Relaxed structures: BaCaPtAl

The amount of Au in BaCaPtAl was varied, by putting it in place of one Pt atom in cells of 28 and 16 atoms. In each cell the atoms and the lattice relaxed.

BaCaPtAl (R3m), relaxed in r2SCAN:
{"group": "R3m", "cell": {"a": 4.366, "c": 24.536}, "sites": [["Al", "3a", 0, 0, 0.2364], ["Ba", "3a", 0, 0, 0.9985], ["Ca", "3a", 0, 0, 0.8272], ["Pt", "3a", 0, 0, 0.5703]]}

BaCaPtAl (R3m), relaxed in r2SCAN+D3(BJ)-ATM+SOC:
{"group": "R3m", "cell": {"a": 4.339, "c": 24.256}, "sites": [["Al", "3a", 0, 0, 0.7636], ["Ba", "3a", 0, 0, 0.0004], ["Ca", "3a", 0, 0, 0.1738], ["Pt", "3a", 0, 0, 0.4298]]}

Au substituting for Pt in BaCaPtAl (R3m), 14.3% Au, relaxed in r2SCAN:
{"group": "R3", "cell": {"a": 11.623, "c": 24.419}, "sites": [["Al", "3a", 0, 0, 0.8098], ["Al", "9b", 0.0501, 0.8112, 0.475], ["Al", "9b", 0.1366, 0.4217, 0.8069], ["Au", "3a", 0, 0, 0.1382], ["Ba", "3a", 0, 0, 0.5698], ["Ba", "9b", 0.0476, 0.8074, 0.2354], ["Ba", "9b", 0.1421, 0.4282, 0.571], ["Ca", "3a", 0, 0, 0.3989], ["Ca", "9b", 0.0475, 0.8045, 0.0657], ["Ca", "9b", 0.1472, 0.431, 0.399], ["Pt", "9b", 0.0466, 0.8096, 0.8089], ["Pt", "9b", 0.1459, 0.4299, 0.1414]]}

Au substituting for Pt in BaCaPtAl (R3m), 14.3% Au, relaxed in PBEsol:
{"group": "R3", "cell": {"a": 11.596, "c": 23.471}, "sites": [["Al", "3a", 0, 0, 0.8098], ["Al", "9b", 0.0502, 0.8118, 0.4754], ["Al", "9b", 0.138, 0.4229, 0.8067], ["Au", "3a", 0, 0, 0.1373], ["Ba", "3a", 0, 0, 0.5706], ["Ba", "9b", 0.048, 0.8078, 0.2359], ["Ba", "9b", 0.1415, 0.4284, 0.5714], ["Ca", "3a", 0, 0, 0.3986], ["Ca", "9b", 0.0481, 0.8036, 0.0648], ["Ca", "9b", 0.1469, 0.4308, 0.3986], ["Pt", "9b", 0.0462, 0.8092, 0.809], ["Pt", "9b", 0.1453, 0.4292, 0.1417]]}

Au substituting for Pt in BaCaPtAl (R3m), 14.3% Au, relaxed in r2SCAN+D3(BJ)-ATM+SOC:
{"group": "R3", "cell": {"a": 11.547, "c": 24.126}, "sites": [["Al", "3a", 0, 0, 0.3811], ["Al", "9b", 0.0497, 0.8111, 0.0464], ["Al", "9b", 0.1373, 0.4224, 0.3782], ["Au", "3a", 0, 0, 0.7093], ["Ba", "3a", 0, 0, 0.1425], ["Ba", "9b", 0.0477, 0.8079, 0.8081], ["Ba", "9b", 0.1418, 0.4281, 0.1435], ["Ca", "3a", 0, 0, 0.9693], ["Ca", "9b", 0.0478, 0.8046, 0.6359], ["Ca", "9b", 0.1469, 0.4308, 0.9695], ["Pt", "9b", 0.0465, 0.8095, 0.3804], ["Pt", "9b", 0.1453, 0.4297, 0.7129]]}

Au substituting for Pt in BaCaPtAl (R3m), 14.3% Au, relaxed in HSE06:
{"group": "R3", "cell": {"a": 11.685, "c": 24.264}, "sites": [["Al", "3a", 0, 0, 0.3818], ["Al", "9b", 0.0503, 0.8115, 0.0468], ["Al", "9b", 0.1354, 0.4205, 0.3783], ["Au", "3a", 0, 0, 0.7095], ["Ba", "3a", 0, 0, 0.141], ["Ba", "9b", 0.0473, 0.8073, 0.8061], ["Ba", "9b", 0.1422, 0.428, 0.1421], ["Ca", "3a", 0, 0, 0.9704], ["Ca", "9b", 0.0472, 0.8037, 0.6371], ["Ca", "9b", 0.1483, 0.4316, 0.9705], ["Pt", "9b", 0.0466, 0.8097, 0.3809], ["Pt", "9b", 0.1461, 0.43, 0.713]]}

Au substituting for Pt in BaCaPtAl (R3m), 25% Au, relaxed in r2SCAN:
{"group": "R3m", "cell": {"a": 8.819, "c": 24.467}, "sites": [["Al", "3a", 0, 0, 0.2625], ["Al", "9b", 0.0102, 0.5051, 0.2637], ["Au", "3a", 0, 0, 0.9314], ["Ba", "3a", 0, 0, 0.5011], ["Ba", "9b", 0.1676, 0.3352, 0.8355], ["Ca", "3a", 0, 0, 0.6738], ["Ca", "9b", 0.1691, 0.3383, 0.0049], ["Pt", "9b", 0.002, 0.501, 0.9298]]}

Au substituting for Pt in BaCaPtAl (R3m), 25% Au, relaxed in PBEsol:
{"group": "R3m", "cell": {"a": 8.811, "c": 23.392}, "sites": [["Al", "3a", 0, 0, 0.2621], ["Al", "9b", 0.008, 0.504, 0.2638], ["Au", "3a", 0, 0, 0.932], ["Ba", "3a", 0, 0, 0.5012], ["Ba", "9b", 0.1678, 0.3356, 0.8347], ["Ca", "3a", 0, 0, 0.6739], ["Ca", "9b", 0.17, 0.34, 0.0055], ["Pt", "9b", 0.0014, 0.5007, 0.9297]]}

Au substituting for Pt in BaCaPtAl (R3m), 25% Au, relaxed in r2SCAN+D3(BJ)-ATM+SOC:
{"group": "R3m", "cell": {"a": 8.769, "c": 24.099}, "sites": [["Al", "3a", 0, 0, 0.2626], ["Al", "9b", 0.0088, 0.5044, 0.2639], ["Au", "3a", 0, 0, 0.9318], ["Ba", "3a", 0, 0, 0.5003], ["Ba", "9b", 0.1676, 0.3352, 0.8341], ["Ca", "3a", 0, 0, 0.6745], ["Ca", "9b", 0.1692, 0.3385, 0.0059], ["Pt", "9b", 0.0016, 0.5008, 0.9297]]}

Au substituting for Pt in BaCaPtAl (R3m), 25% Au, relaxed in HSE06:
{"group": "R3m", "cell": {"a": 8.892, "c": 24.227}, "sites": [["Al", "3a", 0, 0, 0.2374], ["Al", "9b", 0.1725, 0.345, 0.5698], ["Au", "3a", 0, 0, 0.569], ["Ba", "3a", 0, 0, 0.9981], ["Ba", "9b", 0.0025, 0.5013, 0.9969], ["Ca", "3a", 0, 0, 0.8265], ["Ca", "9b", 0.0048, 0.5024, 0.8291], ["Pt", "9b", 0.1675, 0.335, 0.9038]]}
